Relaxed structures from a DFT study of B on Ga's site in Ga2O3 (R-3c)

They can include metastable forms and reference structures, such as a clean host or a free molecule. Learned potentials proposed many of the starting structures, and made any amorphous part.

A periodic cell (1 B, 75 Ga and 114 O atoms), relaxed in r2SCAN:
190
Lattice="7.4783 10.0743 4.4812 12.4638 -1.4392 -4.4812 -4.9855 11.5135 -4.4812" pbc="T T T"
O 8.136 8.826 -7.889
O 6.071 10.133 -7.889
O 8.236 11.268 -7.889
B 7.481 10.075 -7.831
Ga 7.435 7.283 -6.376
Ga 9.921 11.431 -6.376
Ga 5.086 11.511 -6.376
O 9.206 4.465 -5.613
O 6.495 5.76 -5.606
O 11.475 5.763 -5.601
O 4.224 7.056 -5.595
O 9.203 7.099 -5.633
O 1.75 8.772 -5.601
O 11.724 8.764 -5.595
O 4.043 10.072 -5.633
O 1.761 11.386 -5.613
O 11.711 11.379 -5.606
O 4.237 13.087 -5.606
O 9.197 13.054 -5.634
O 6.495 14.405 -5.595
O 11.476 14.374 -5.613
O 9.218 15.69 -5.601
O 6.68 8.703 -5.485
O 9.069 10.068 -5.485
O 6.693 11.454 -5.485
Ga 7.473 4.32 -4.781
Ga 12.451 4.311 -4.773
Ga 0.005 8.653 -4.773
Ga 12.468 12.946 -4.781
Ga 2.501 12.959 -4.781
Ga 9.988 17.262 -4.773
Ga 4.984 8.627 -4.744
Ga 9.984 8.637 -4.744
Ga 7.475 12.961 -4.743
Ga 7.48 10.075 -4.348
Ga 12.449 1.412 -4.201
Ga 4.984 5.75 -4.184
Ga 9.965 5.756 -4.188
Ga -2.506 10.104 -4.201
Ga 2.498 10.084 -4.188
Ga 12.475 10.075 -4.184
Ga 4.984 14.4 -4.184
Ga 9.979 14.387 -4.188
Ga 12.499 18.71 -4.201
O 8.548 -0.031 -3.376
O 10.73 1.284 -3.367
O 8.245 3.003 -3.364
O 13.206 2.967 -3.362
O 5.969 4.311 -3.362
O 10.948 4.309 -3.365
O 3.243 5.621 -3.354
O 8.23 5.629 -3.367
O 13.221 5.612 -3.353
O 0.746 7.336 -3.354
O 10.737 7.312 -3.362
O 3.46 8.638 -3.362
O 13.458 8.632 -3.355
O -1.537 8.671 -3.362
O 0.754 9.956 -3.365
O 3.256 11.65 -3.367
O 13.229 11.648 -3.362
O -1.758 11.657 -3.367
O 0.974 12.95 -3.363
O 10.956 12.947 -3.367
O -1.805 14.205 -3.375
O 3.245 14.267 -3.362
O 8.246 14.276 -3.362
O 13.224 14.274 -3.363
O 5.743 15.973 -3.355
O 10.741 15.961 -3.365
O 15.7 16.052 -3.375
O 8.476 17.279 -3.354
O 13.47 17.285 -3.368
O 10.774 18.589 -3.362
O 5.712 7.291 -3.31
O 8.468 8.642 -3.337
O 5.746 9.937 -3.337
O 10.777 9.936 -3.309
O 8.228 11.646 -3.337
O 5.954 12.999 -3.31
Ga 7.476 7.215 -2.554
Ga 5.006 11.51 -2.554
Ga 9.96 11.501 -2.554
Ga 14.941 2.842 -2.53
Ga 4.997 2.874 -2.538
Ga 9.975 2.87 -2.524
Ga -2.513 7.232 -2.53
Ga 2.491 7.194 -2.53
Ga 12.472 7.195 -2.53
Ga -0.006 11.518 -2.524
Ga 14.96 11.525 -2.539
Ga 2.487 15.828 -2.538
Ga 7.482 15.838 -2.531
Ga 12.474 15.838 -2.524
Ga 10.015 20.153 -2.53
Ga 5.013 -0.011 -1.964
Ga 17.451 12.981 -1.964
Ga -0.02 17.256 -1.964
Ga 2.483 4.311 -1.94
Ga 7.483 4.319 -1.948
Ga 12.463 4.315 -1.94
Ga 0.001 8.641 -1.94
Ga 4.991 8.641 -1.945
Ga 9.968 8.636 -1.946
Ga 14.972 8.629 -1.94
Ga 7.484 12.948 -1.946
Ga 2.495 12.952 -1.948
Ga 12.465 12.954 -1.948
Ga 4.988 17.286 -1.94
Ga 9.979 17.27 -1.94
O 4.258 1.559 -1.131
O 1.497 2.85 -1.09
O 6.499 2.879 -1.121
O -0.763 4.183 -1.127
O 4.218 4.172 -1.111
O 9.214 4.196 -1.117
O 1.725 5.877 -1.115
O 6.727 5.877 -1.116
O 11.719 5.888 -1.112
O 16.706 5.882 -1.127
O 3.995 7.197 -1.111
O 8.998 7.189 -1.116
O 13.995 7.19 -1.115
O 1.736 8.498 -1.112
O 6.722 8.496 -1.11
O 11.716 8.495 -1.111
O 16.73 8.506 -1.09
O 4.223 10.204 -1.116
O 9.227 10.208 -1.11
O 14.224 10.201 -1.112
O 1.523 11.513 -1.117
O 6.493 11.521 -1.11
O 11.493 11.521 -1.116
O 16.468 11.542 -1.131
O 4.223 12.828 -1.116
O 9.221 12.833 -1.116
O 14.203 12.823 -1.122
O 1.74 14.523 -1.122
O 6.732 14.533 -1.111
O 11.705 14.516 -1.117
O 8.988 15.839 -1.112
O 4 15.853 -1.111
O 1.717 17.124 -1.131
O 6.724 17.16 -1.115
O 4.216 18.87 -1.09
O 6.5 20.161 -1.126
Ga 2.536 1.425 -0.336
Ga 4.984 5.749 -0.31
Ga 9.978 5.759 -0.291
Ga 2.495 10.07 -0.291
Ga 7.481 10.075 -0.337
Ga 12.475 10.076 -0.31
Ga 17.444 10.118 -0.337
Ga 4.984 14.401 -0.31
Ga 9.97 14.396 -0.291
Ga 2.462 18.682 -0.336
Ga 4.969 2.868 0.303
Ga 2.493 7.186 0.3
Ga 7.482 7.191 0.278
Ga 12.476 7.201 0.3
Ga 4.982 11.517 0.278
Ga 9.978 11.518 0.278
Ga 14.978 11.504 0.302
Ga 7.473 15.839 0.3
Ga 2.494 15.853 0.302
O 5.728 4.433 1.118
O 3.461 5.732 1.119
O 8.458 5.765 1.137
O 5.742 7.047 1.109
O 10.733 7.073 1.133
O 3.255 8.76 1.133
O 8.246 8.765 1.103
O 13.252 8.766 1.12
O 5.964 10.068 1.102
O 10.973 10.083 1.109
O 3.259 11.384 1.137
O 8.233 11.393 1.103
O 13.244 11.379 1.118
O 5.728 13.096 1.109
O 10.725 13.077 1.137
O 3.471 14.415 1.118
O 8.455 14.393 1.133
O 5.73 15.728 1.12
Ga 4.998 8.619 1.926
Ga 9.984 8.653 1.925
Ga 7.461 12.954 1.925
Ga 7.481 10.075 2.468
O 6.515 8.619 3.316
O 9.225 9.967 3.316
O 6.703 11.64 3.316

A periodic cell (76 Ga and 114 O atoms), relaxed in r2SCAN:
190
Lattice="7.4783 10.0743 4.4812 12.4638 -1.4392 -4.4812 -4.9855 11.5135 -4.4812" pbc="T T T"
O 8.235 8.508 -7.841
O 5.743 10.202 -7.841
O 8.457 11.514 -7.841
Ga 7.478 10.075 -7.012
Ga 7.478 7.197 -6.427
Ga 4.987 11.512 -6.427
Ga 9.969 11.512 -6.427
O 9.215 4.446 -5.602
O 6.499 5.756 -5.601
O 11.484 5.757 -5.601
O 4.23 7.066 -5.602
O 9.215 7.066 -5.602
O 1.737 8.763 -5.602
O 6.721 8.763 -5.6
O 11.708 8.764 -5.602
O 4.005 10.073 -5.601
O 8.991 10.073 -5.599
O 1.737 11.384 -5.602
O 6.722 11.385 -5.6
O 11.707 11.385 -5.602
O 4.228 13.08 -5.602
O 9.215 13.082 -5.602
O 6.498 14.391 -5.601
O 11.484 14.391 -5.601
O 9.214 15.702 -5.602
Ga 7.479 4.315 -4.777
Ga 12.462 4.315 -4.777
Ga 0 8.638 -4.777
Ga 4.984 8.634 -4.775
Ga 9.973 8.634 -4.775
Ga 2.492 12.953 -4.777
Ga 7.479 12.954 -4.775
Ga 12.466 12.953 -4.777
Ga 9.974 17.269 -4.777
Ga 12.462 1.437 -4.187
Ga 4.985 5.757 -4.187
Ga 9.971 5.756 -4.186
Ga -2.494 10.077 -4.187
Ga 2.491 10.075 -4.186
Ga 7.478 10.075 -4.185
Ga 12.463 10.075 -4.187
Ga 4.985 14.392 -4.188
Ga 9.972 14.393 -4.186
Ga 12.466 18.71 -4.187
O 8.46 -0.001 -3.361
O 10.727 1.311 -3.36
O 8.234 3.006 -3.361
O 13.219 3.006 -3.361
O 5.965 4.318 -3.362
O 10.95 4.317 -3.362
O 3.249 5.63 -3.361
O 8.234 5.627 -3.361
O 13.219 5.628 -3.361
O 0.757 7.327 -3.361
O 5.742 7.324 -3.36
O 10.728 7.324 -3.36
O -1.513 8.637 -3.362
O 3.472 8.636 -3.36
O 8.459 8.636 -3.361
O 13.443 8.635 -3.361
O 0.756 9.947 -3.361
O 5.742 9.945 -3.36
O 10.728 9.947 -3.36
O -1.736 11.643 -3.36
O 3.249 11.643 -3.362
O 8.234 11.643 -3.36
O 13.221 11.642 -3.362
O 0.979 12.955 -3.362
O 5.965 12.953 -3.361
O 10.952 12.953 -3.362
O -1.738 14.263 -3.36
O 3.249 14.264 -3.362
O 8.236 14.264 -3.36
O 13.222 14.264 -3.361
O 5.743 15.959 -3.361
O 10.729 15.96 -3.361
O 15.713 15.962 -3.36
O 8.46 17.27 -3.362
O 13.444 17.271 -3.36
O 10.729 18.581 -3.361
Ga 4.985 2.88 -2.534
Ga 9.97 2.88 -2.534
Ga 14.956 2.88 -2.536
Ga -2.492 7.196 -2.536
Ga 2.493 7.197 -2.533
Ga 7.48 7.196 -2.536
Ga 12.464 7.196 -2.533
Ga 0.001 11.515 -2.534
Ga 4.985 11.513 -2.536
Ga 9.971 11.515 -2.536
Ga 14.956 11.513 -2.534
Ga 2.494 15.832 -2.534
Ga 7.479 15.832 -2.533
Ga 12.464 15.83 -2.534
Ga 9.971 20.149 -2.536
Ga 4.986 0 -1.945
Ga 2.493 4.318 -1.947
Ga 7.477 4.317 -1.948
Ga 12.462 4.317 -1.947
Ga 0 8.636 -1.947
Ga 4.986 8.633 -1.946
Ga 9.972 8.635 -1.946
Ga 14.955 8.634 -1.947
Ga 2.493 12.953 -1.948
Ga 7.477 12.953 -1.946
Ga 12.464 12.952 -1.948
Ga 17.448 12.952 -1.945
Ga 0 17.269 -1.945
Ga 4.986 17.269 -1.947
Ga 9.972 17.269 -1.947
O 4.228 1.568 -1.12
O 1.512 2.878 -1.121
O 6.497 2.879 -1.119
O -0.757 4.187 -1.121
O 4.228 4.189 -1.12
O 9.214 4.189 -1.121
O 1.735 5.885 -1.12
O 6.721 5.884 -1.121
O 11.707 5.884 -1.12
O 16.695 5.885 -1.121
O 4.005 7.195 -1.119
O 8.992 7.195 -1.12
O 13.977 7.194 -1.12
O 1.736 8.506 -1.12
O 6.722 8.505 -1.121
O 11.708 8.505 -1.119
O 16.693 8.505 -1.121
O 4.229 10.202 -1.121
O 9.215 10.203 -1.121
O 14.2 10.201 -1.121
O 1.514 11.514 -1.12
O 6.497 11.513 -1.12
O 11.485 11.513 -1.121
O 16.47 11.512 -1.119
O 4.229 12.825 -1.121
O 9.214 12.824 -1.121
O 14.2 12.822 -1.12
O 1.738 14.521 -1.12
O 6.722 14.521 -1.12
O 11.707 14.519 -1.121
O 4.006 15.831 -1.12
O 8.992 15.831 -1.119
O 1.738 17.142 -1.12
O 6.723 17.143 -1.12
O 4.23 18.838 -1.122
O 6.497 20.15 -1.121
Ga 2.491 1.439 -0.294
Ga 4.985 5.756 -0.295
Ga 9.972 5.757 -0.294
Ga 2.493 10.074 -0.294
Ga 7.479 10.074 -0.296
Ga 12.465 10.073 -0.295
Ga 17.451 10.072 -0.294
Ga 4.986 14.393 -0.295
Ga 9.971 14.392 -0.294
Ga 2.494 18.711 -0.294
Ga 4.982 2.88 0.296
Ga 2.491 7.195 0.296
Ga 7.477 7.195 0.294
Ga 12.465 7.195 0.296
Ga 4.984 11.515 0.294
Ga 9.972 11.514 0.294
Ga 14.957 11.511 0.296
Ga 2.495 15.833 0.296
Ga 7.478 15.833 0.296
O 5.742 4.447 1.121
O 3.473 5.758 1.12
O 8.459 5.757 1.12
O 5.742 7.067 1.121
O 10.728 7.068 1.121
O 3.249 8.763 1.121
O 8.234 8.763 1.119
O 13.22 8.764 1.121
O 5.965 10.076 1.118
O 10.952 10.075 1.12
O 3.249 11.385 1.121
O 8.236 11.385 1.119
O 13.22 11.386 1.121
O 5.741 13.082 1.12
O 10.727 13.082 1.121
O 3.473 14.392 1.12
O 8.458 14.393 1.12
O 5.742 15.703 1.121
Ga 4.987 8.636 1.945
Ga 9.97 8.637 1.945
Ga 7.478 12.952 1.945
Ga 7.478 10.074 2.531
O 6.5 8.635 3.36
O 9.213 9.946 3.36
O 6.721 11.64 3.359

A periodic cell (1 B, 75 Ga and 114 O atoms, charge +2), relaxed in r2SCAN:
190
Lattice="7.4783 10.0743 4.4812 12.4638 -1.4392 -4.4812 -4.9855 11.5135 -4.4812" pbc="T T T"
O 6.042 10.281 -7.796
O 8.254 11.581 -7.772
B 7.317 10.647 -7.157
O 8.255 9.429 -6.942
Ga 9.99 11.557 -6.506
Ga 4.981 11.519 -6.431
Ga 7.391 7.242 -6.257
O 9.026 9.926 -5.777
O 6.839 11.281 -5.795
O 9.196 4.477 -5.605
O 6.469 5.732 -5.573
O 11.461 5.791 -5.601
O 4.215 7.043 -5.588
O 9.182 7.095 -5.623
O 1.763 8.769 -5.606
O 11.713 8.769 -5.603
O 4.028 10.085 -5.601
O 1.761 11.394 -5.611
O 11.684 11.388 -5.617
O 4.251 13.075 -5.597
O 9.223 13.06 -5.625
O 6.518 14.368 -5.607
O 11.476 14.381 -5.614
O 9.232 15.709 -5.59
O 6.625 8.639 -5.33
Ga 7.466 4.3 -4.761
Ga 12.462 4.364 -4.774
Ga 0.039 8.629 -4.782
Ga 7.505 12.917 -4.799
Ga 2.506 12.964 -4.769
Ga 12.465 12.955 -4.78
Ga 10.022 17.288 -4.771
Ga 10.029 8.543 -4.713
Ga 4.897 8.605 -4.704
Ga -2.343 10.136 -4.281
Ga 12.436 1.531 -4.227
Ga 9.96 5.73 -4.17
Ga 7.39 9.977 -4.189
Ga 2.486 10.101 -4.182
Ga 12.467 10.082 -4.184
Ga 5.01 14.391 -4.185
Ga 9.986 14.403 -4.185
Ga 4.967 5.74 -4.15
Ga 12.562 18.782 -4.147
O 8.227 11.568 -3.461
O 8.522 -0.024 -3.373
O 10.708 1.346 -3.384
O 8.233 3.007 -3.355
O 13.224 3.047 -3.363
O 10.957 4.325 -3.351
O 3.224 5.632 -3.351
O 8.224 5.631 -3.356
O 0.739 7.344 -3.355
O -1.541 8.691 -3.356
O 10.702 9.941 -3.408
O 0.743 9.964 -3.371
O -1.737 11.697 -3.392
O 3.241 11.657 -3.35
O 13.212 11.654 -3.365
O 5.987 12.914 -3.405
O 0.977 12.969 -3.361
O 10.948 12.95 -3.371
O 8.245 14.24 -3.37
O -1.78 14.267 -3.405
O 3.269 14.268 -3.359
O 13.22 14.291 -3.357
O 5.756 15.962 -3.355
O 10.761 15.974 -3.366
O 15.695 16.076 -3.36
O 8.493 17.277 -3.353
O 10.811 18.603 -3.351
O 5.968 4.312 -3.346
O 13.224 5.645 -3.349
O 10.731 7.299 -3.34
O 8.479 8.62 -3.349
O 3.442 8.651 -3.343
O 13.446 8.652 -3.343
O 5.7 9.965 -3.308
O 13.558 17.367 -3.305
O 5.679 7.277 -3.247
Ga 9.95 11.507 -2.561
Ga 4.986 2.882 -2.545
Ga 9.97 2.892 -2.529
Ga 14.949 2.901 -2.538
Ga -2.516 7.239 -2.532
Ga 2.482 7.202 -2.515
Ga 7.455 7.19 -2.519
Ga 12.482 7.207 -2.514
Ga 0.012 11.533 -2.524
Ga 4.971 11.527 -2.509
Ga 14.948 11.532 -2.533
Ga 2.496 15.823 -2.54
Ga 7.496 15.826 -2.541
Ga 12.479 15.849 -2.509
Ga 9.998 20.142 -2.532
Ga 5.026 0.012 -1.977
Ga 2.492 4.337 -1.953
Ga 7.467 12.956 -1.962
Ga 17.447 12.994 -1.958
Ga -0.024 17.267 -1.963
Ga 7.48 4.317 -1.931
Ga 12.474 4.324 -1.931
Ga 4.981 8.645 -1.899
Ga 9.959 8.631 -1.921
Ga 14.992 8.643 -1.919
Ga 0.01 8.652 -1.944
Ga 2.494 12.963 -1.94
Ga 12.45 12.958 -1.945
Ga 4.995 17.286 -1.931
Ga 9.979 17.261 -1.947
O 6.535 20.152 -1.153
O 4.252 1.573 -1.144
O 1.502 2.896 -1.118
O 6.504 2.877 -1.116
O -0.755 4.233 -1.136
O 4.225 4.191 -1.12
O 9.225 4.187 -1.112
O 1.73 5.902 -1.119
O 6.735 5.88 -1.087
O 11.723 5.891 -1.098
O 16.754 5.902 -1.096
O 3.988 7.212 -1.084
O 8.993 7.192 -1.097
O 14.006 7.207 -1.102
O 1.734 8.522 -1.104
O 6.73 8.514 -1.098
O 11.708 8.507 -1.116
O 16.766 8.525 -1.068
O 4.223 10.216 -1.084
O 9.211 10.207 -1.127
O 14.224 10.207 -1.108
O 1.507 11.527 -1.112
O 6.503 11.528 -1.111
O 11.478 11.501 -1.138
O 16.463 11.555 -1.13
O 4.232 12.837 -1.119
O 9.203 12.812 -1.15
O 14.188 12.821 -1.121
O 1.74 14.524 -1.116
O 6.714 14.529 -1.135
O 11.694 14.514 -1.113
O 8.982 15.832 -1.123
O 3.997 15.864 -1.099
O 1.704 17.102 -1.126
O 6.726 17.158 -1.115
O 4.217 18.899 -1.038
Ga 2.522 1.485 -0.37
Ga 2.453 18.613 -0.363
Ga 4.985 5.764 -0.299
Ga 9.98 5.754 -0.282
Ga 2.485 10.09 -0.27
Ga 7.48 10.088 -0.292
Ga 12.478 10.078 -0.311
Ga 17.468 10.155 -0.331
Ga 4.983 14.41 -0.301
Ga 9.957 14.387 -0.305
Ga 4.994 2.893 0.285
Ga 2.495 7.217 0.31
Ga 7.484 7.201 0.304
Ga 12.482 7.194 0.306
Ga 4.986 11.523 0.31
Ga 9.977 11.519 0.273
Ga 14.971 11.509 0.299
Ga 2.493 15.842 0.316
Ga 7.47 15.84 0.295
O 5.739 4.451 1.12
O 3.475 5.769 1.126
O 5.755 7.077 1.143
O 10.734 7.07 1.145
O 8.244 8.774 1.144
O 13.244 8.767 1.116
O 5.975 10.078 1.146
O 10.959 10.087 1.12
O 3.256 11.397 1.148
O 8.249 11.388 1.127
O 13.232 11.385 1.111
O 5.733 13.107 1.115
O 10.72 13.083 1.116
O 3.47 14.417 1.125
O 8.452 14.396 1.108
O 5.727 15.74 1.117
O 8.469 5.776 1.162
O 3.256 8.782 1.158
Ga 9.983 8.653 1.907
Ga 7.47 12.967 1.919
Ga 4.995 8.636 1.963
Ga 7.483 10.097 2.536
O 6.726 11.68 3.333
O 6.579 8.649 3.438
O 9.207 9.963 3.425

A periodic cell (1 B, 75 Ga and 114 O atoms, charge +4), relaxed in r2SCAN:
190
Lattice="7.4783 10.0743 4.4812 12.4638 -1.4392 -4.4812 -4.9855 11.5135 -4.4812" pbc="T T T"
O 8.322 8.649 -7.593
O 8.22 11.588 -7.594
O 7.242 10.791 -7.046
B 7.965 9.421 -6.487
Ga 7.495 7.043 -6.411
Ga 10.039 11.51 -6.396
Ga 4.826 11.658 -6.408
O 6.932 8.801 -5.665
O 4.14 10.051 -5.737
O 6.674 11.417 -5.696
O 9.202 4.46 -5.613
O 6.484 5.716 -5.59
O 11.487 5.765 -5.609
O 9.227 7.047 -5.574
O 4.266 7.081 -5.614
O 1.771 8.774 -5.599
O 11.717 8.763 -5.601
O 8.975 9.99 -5.616
O 1.797 11.369 -5.615
O 11.726 11.372 -5.585
O 9.216 13.039 -5.602
O 4.176 13.157 -5.587
O 6.487 14.386 -5.616
O 11.465 14.356 -5.617
O 9.191 15.658 -5.606
Ga 7.478 4.289 -4.752
Ga 12.469 4.348 -4.79
Ga -0.001 8.643 -4.781
Ga 4.991 8.645 -4.764
Ga 12.48 12.951 -4.76
Ga 9.901 17.23 -4.789
Ga 10.051 8.557 -4.695
Ga 2.45 12.974 -4.739
Ga 7.533 13.059 -4.72
Ga 12.372 1.523 -4.262
Ga 12.384 18.502 -4.333
Ga 9.96 5.733 -4.184
Ga 4.985 5.755 -4.175
Ga -2.484 10.1 -4.165
Ga 2.467 10.08 -4.169
Ga 12.48 10.068 -4.172
Ga 4.978 14.412 -4.175
Ga 10.011 14.386 -4.179
Ga 7.536 10.035 -3.988
O 8.527 -0.063 -3.409
O 10.667 1.257 -3.367
O 8.227 2.987 -3.363
O 13.192 2.997 -3.371
O 5.964 4.319 -3.35
O 10.95 4.307 -3.374
O 3.256 5.636 -3.36
O 13.217 5.619 -3.362
O 0.765 7.344 -3.371
O 5.775 7.357 -3.405
O 13.447 8.628 -3.356
O -1.51 8.656 -3.356
O 3.494 8.658 -3.381
O 10.725 9.929 -3.367
O 0.743 9.957 -3.367
O 5.759 9.962 -3.427
O 3.259 11.635 -3.383
O 8.263 11.645 -3.394
O 13.22 11.64 -3.359
O 5.984 12.913 -3.435
O 10.964 12.944 -3.354
O 0.965 12.96 -3.355
O -1.822 14.22 -3.387
O 13.226 14.267 -3.361
O 5.747 15.957 -3.353
O 10.736 15.963 -3.37
O 15.722 15.995 -3.372
O 8.469 17.271 -3.356
O 10.757 18.557 -3.379
O 8.231 5.608 -3.349
O 10.735 7.291 -3.331
O 8.495 8.59 -3.326
O -1.773 11.693 -3.344
O 3.247 14.259 -3.34
O 8.261 14.265 -3.344
O 13.474 17.284 -3.346
Ga 14.949 11.521 -2.56
Ga 4.996 2.877 -2.541
Ga 9.953 2.916 -2.535
Ga 14.923 2.876 -2.547
Ga -2.455 7.211 -2.534
Ga 2.498 7.204 -2.545
Ga 7.483 7.162 -2.504
Ga 12.474 7.187 -2.523
Ga 0.007 11.514 -2.525
Ga 4.978 11.514 -2.537
Ga 10.004 11.507 -2.512
Ga 2.495 15.828 -2.532
Ga 7.477 15.838 -2.524
Ga 12.452 15.811 -2.525
Ga 9.984 20.099 -2.548
Ga 5.032 -0.029 -1.963
Ga 12.443 4.322 -1.96
Ga 0.014 8.639 -1.952
Ga 14.945 8.625 -1.951
Ga 17.437 12.998 -1.994
Ga -0.023 17.22 -1.982
Ga 2.49 4.322 -1.943
Ga 7.473 4.317 -1.928
Ga 4.987 8.623 -1.931
Ga 9.981 8.619 -1.887
Ga 2.498 12.957 -1.928
Ga 7.494 12.952 -1.909
Ga 12.463 12.955 -1.934
Ga 4.985 17.288 -1.929
Ga 9.986 17.254 -1.935
O 16.641 5.835 -1.178
O 16.431 11.575 -1.161
O 4.297 1.556 -1.136
O 1.478 2.846 -1.085
O 6.492 2.892 -1.11
O -0.771 4.199 -1.147
O 4.212 4.169 -1.103
O 9.214 4.202 -1.113
O 1.736 5.887 -1.126
O 6.716 5.892 -1.115
O 11.71 5.885 -1.106
O 4.01 7.193 -1.129
O 8.986 7.191 -1.085
O 13.976 7.189 -1.121
O 1.749 8.504 -1.129
O 6.724 8.516 -1.119
O 11.713 8.499 -1.1
O 16.728 8.477 -1.071
O 4.245 10.205 -1.13
O 9.213 10.201 -1.11
O 14.218 10.197 -1.108
O 1.523 11.511 -1.122
O 6.509 11.503 -1.138
O 11.486 11.507 -1.113
O 4.248 12.821 -1.133
O 9.224 12.813 -1.111
O 14.187 12.821 -1.12
O 1.74 14.519 -1.115
O 6.723 14.518 -1.129
O 11.702 14.525 -1.118
O 8.993 15.832 -1.119
O 4 15.854 -1.108
O 1.704 17.12 -1.124
O 6.725 17.149 -1.117
O 4.213 18.881 -1.052
O 6.496 20.168 -1.11
Ga 2.597 1.448 -0.408
Ga 17.359 10.161 -0.442
Ga 4.977 5.747 -0.311
Ga 9.976 5.754 -0.275
Ga 2.496 10.071 -0.302
Ga 7.482 10.071 -0.271
Ga 12.469 10.07 -0.297
Ga 4.987 14.405 -0.317
Ga 9.976 14.392 -0.289
Ga 2.471 18.643 -0.334
Ga 4.976 2.891 0.299
Ga 2.485 7.186 0.287
Ga 7.486 7.191 0.312
Ga 12.454 7.192 0.307
Ga 4.984 11.519 0.282
Ga 9.978 11.511 0.308
Ga 14.928 11.52 0.276
Ga 2.494 15.818 0.29
Ga 7.489 15.849 0.295
O 5.734 4.442 1.12
O 3.464 5.738 1.105
O 5.749 7.064 1.128
O 3.241 8.766 1.116
O 13.234 8.752 1.127
O 5.968 10.081 1.148
O 10.948 10.075 1.137
O 3.261 11.374 1.136
O 13.23 11.367 1.122
O 5.747 13.074 1.122
O 10.721 13.08 1.144
O 3.479 14.396 1.099
O 8.47 14.404 1.125
O 5.747 15.711 1.108
O 8.461 5.764 1.152
O 10.721 7.065 1.153
O 8.223 8.767 1.172
O 8.23 11.38 1.15
Ga 4.976 8.625 1.859
Ga 7.483 12.971 1.893
Ga 9.979 8.643 1.954
Ga 7.472 10.075 2.567
O 9.188 9.977 3.441
O 6.505 8.649 3.475
O 6.687 11.596 3.462
